Relaxed structures: TaMo2CrN2

One point defect at a time was put into TaMo2CrN2: N vacancy (next to 4 Cr, 1 Mo and 1 Ta); Cr vacancy; Ta-on-Cr antisite. The perfect cell has 24 atoms. Its lattice was held, and the atoms relaxed.

A neutral N vacancy (next to 4 Cr, 1 Mo and 1 Ta) in TaMo2CrN2 (P4mm), 24-atom cell, spin-polarized, relaxed in r2SCAN (doubtful):
{"group": "I4mm", "cell": {"a": 6.121, "c": 15.224}, "sites": [["Cr", "8c", 0.2466, 0.2466, 0.0785], ["Mo", "2a", 0, 0, 0.2016], ["Mo", "2a", 0, 0, 0.69], ["Mo", "4b", 0, 0.5, 0.1989], ["Mo", "8c", 0.2484, 0.2484, 0.7952], ["N", "2a", 0, 0, 0.0664], ["N", "4b", 0, 0.5, 0.0648], ["N", "8c", 0.2472, 0.2472, 0.4405], ["Ta", "2a", 0, 0, 0.4215], ["Ta", "2a", 0, 0, 0.9249], ["Ta", "4b", 0, 0.5, 0.4231]]}

A neutral N vacancy (next to 4 Cr, 1 Mo and 1 Ta) in TaMo2CrN2 (P4mm), 24-atom cell, spin-polarized, relaxed in PBEsol:
{"group": "I4mm", "cell": {"a": 6.06, "c": 15.118}, "sites": [["Cr", "8c", 0.2445, 0.2445, 0.0787], ["Mo", "2a", 0, 0, 0.2009], ["Mo", "2a", 0, 0, 0.6843], ["Mo", "4b", 0, 0.5, 0.1966], ["Mo", "8c", 0.2473, 0.2473, 0.7959], ["N", "2a", 0, 0, 0.067], ["N", "4b", 0, 0.5, 0.0647], ["N", "8c", 0.2481, 0.2481, 0.4409], ["Ta", "2a", 0, 0, 0.4262], ["Ta", "2a", 0, 0, 0.926], ["Ta", "4b", 0, 0.5, 0.4232]]}

A neutral N vacancy (next to 4 Cr, 1 Mo and 1 Ta) in TaMo2CrN2 (P4mm), 24-atom cell, spin-polarized, relaxed in r2SCAN+rVV10 (doubtful):
{"group": "I4mm", "cell": {"a": 6.105, "c": 15.194}, "sites": [["Cr", "8c", 0.2466, 0.2466, 0.0786], ["Mo", "2a", 0, 0, 0.2016], ["Mo", "2a", 0, 0, 0.6894], ["Mo", "4b", 0, 0.5, 0.1988], ["Mo", "8c", 0.2483, 0.2483, 0.7952], ["N", "2a", 0, 0, 0.0664], ["N", "4b", 0, 0.5, 0.0646], ["N", "8c", 0.2473, 0.2473, 0.4407], ["Ta", "2a", 0, 0, 0.4219], ["Ta", "2a", 0, 0, 0.9248], ["Ta", "4b", 0, 0.5, 0.4229]]}

A neutral Cr vacancy in TaMo2CrN2 (P4mm), 24-atom cell, spin-polarized, relaxed in r2SCAN:
{"group": "I4mm", "cell": {"a": 6.121, "c": 15.224}, "sites": [["Cr", "2a", 0, 0, 0.8269], ["Cr", "4b", 0, 0.5, 0.3255], ["Mo", "2a", 0, 0, 0.0397], ["Mo", "2a", 0, 0, 0.548], ["Mo", "4b", 0, 0.5, 0.0439], ["Mo", "8c", 0.2467, 0.2467, 0.4478], ["N", "2a", 0, 0, 0.1852], ["N", "2a", 0, 0, 0.6895], ["N", "4b", 0, 0.5, 0.1897], ["N", "8c", 0.2371, 0.2371, 0.8169], ["Ta", "8c", 0.2457, 0.2457, 0.1764]]}

A neutral Cr vacancy in TaMo2CrN2 (P4mm), 24-atom cell, spin-polarized, relaxed in PBEsol:
{"group": "I4mm", "cell": {"a": 6.06, "c": 15.118}, "sites": [["Cr", "2a", 0, 0, 0.8359], ["Cr", "4b", 0, 0.5, 0.3248], ["Mo", "2a", 0, 0, 0.0423], ["Mo", "2a", 0, 0, 0.5466], ["Mo", "4b", 0, 0.5, 0.0448], ["Mo", "8c", 0.249, 0.249, 0.4459], ["N", "2a", 0, 0, 0.1873], ["N", "2a", 0, 0, 0.6891], ["N", "4b", 0, 0.5, 0.1889], ["N", "8c", 0.2325, 0.2325, 0.816], ["Ta", "8c", 0.2474, 0.2474, 0.1765]]}

A neutral Cr vacancy in TaMo2CrN2 (P4mm), 24-atom cell, spin-polarized, relaxed in r2SCAN+rVV10:
{"group": "I4mm", "cell": {"a": 6.105, "c": 15.194}, "sites": [["Cr", "2a", 0, 0, 0.8273], ["Cr", "4b", 0, 0.5, 0.3256], ["Mo", "2a", 0, 0, 0.0399], ["Mo", "2a", 0, 0, 0.548], ["Mo", "4b", 0, 0.5, 0.044], ["Mo", "8c", 0.2466, 0.2466, 0.4477], ["N", "2a", 0, 0, 0.1855], ["N", "2a", 0, 0, 0.6897], ["N", "4b", 0, 0.5, 0.1898], ["N", "8c", 0.2373, 0.2373, 0.8167], ["Ta", "8c", 0.2458, 0.2458, 0.1762]]}

A neutral Ta-on-Cr antisite in TaMo2CrN2 (P4mm), 24-atom cell, spin-polarized, relaxed in r2SCAN:
{"group": "I4mm", "cell": {"a": 6.121, "c": 15.224}, "sites": [["Cr", "2a", 0, 0, 0.828], ["Cr", "4b", 0, 0.5, 0.328], ["Mo", "2a", 0, 0, 0.047], ["Mo", "2a", 0, 0, 0.5466], ["Mo", "4b", 0, 0.5, 0.0455], ["Mo", "8c", 0.2496, 0.2496, 0.9503], ["N", "2a", 0, 0, 0.1887], ["N", "2a", 0, 0, 0.6903], ["N", "4b", 0, 0.5, 0.1888], ["N", "8c", 0.2468, 0.2468, 0.8141], ["Ta", "2a", 0, 0, 0.3332], ["Ta", "8c", 0.2482, 0.2482, 0.6709]]}

A neutral Ta-on-Cr antisite in TaMo2CrN2 (P4mm), 24-atom cell, spin-polarized, relaxed in PBEsol:
{"group": "I4mm", "cell": {"a": 6.06, "c": 15.118}, "sites": [["Cr", "2a", 0, 0, 0.8287], ["Cr", "4b", 0, 0.5, 0.3291], ["Mo", "2a", 0, 0, 0.0476], ["Mo", "2a", 0, 0, 0.5462], ["Mo", "4b", 0, 0.5, 0.0465], ["Mo", "8c", 0.2479, 0.2479, 0.9484], ["N", "2a", 0, 0, 0.1879], ["N", "2a", 0, 0, 0.6898], ["N", "4b", 0, 0.5, 0.1899], ["N", "8c", 0.2439, 0.2439, 0.8144], ["Ta", "2a", 0, 0, 0.3305], ["Ta", "8c", 0.2476, 0.2476, 0.6717]]}

A neutral Ta-on-Cr antisite in TaMo2CrN2 (P4mm), 24-atom cell, spin-polarized, relaxed in r2SCAN+rVV10:
{"group": "I4mm", "cell": {"a": 6.105, "c": 15.194}, "sites": [["Cr", "2a", 0, 0, 0.8281], ["Cr", "4b", 0, 0.5, 0.3281], ["Mo", "2a", 0, 0, 0.0471], ["Mo", "2a", 0, 0, 0.5467], ["Mo", "4b", 0, 0.5, 0.0457], ["Mo", "8c", 0.2494, 0.2494, 0.9502], ["N", "2a", 0, 0, 0.1888], ["N", "2a", 0, 0, 0.6904], ["N", "4b", 0, 0.5, 0.189], ["N", "8c", 0.2466, 0.2466, 0.814], ["Ta", "2a", 0, 0, 0.3331], ["Ta", "8c", 0.2483, 0.2483, 0.6709]]}
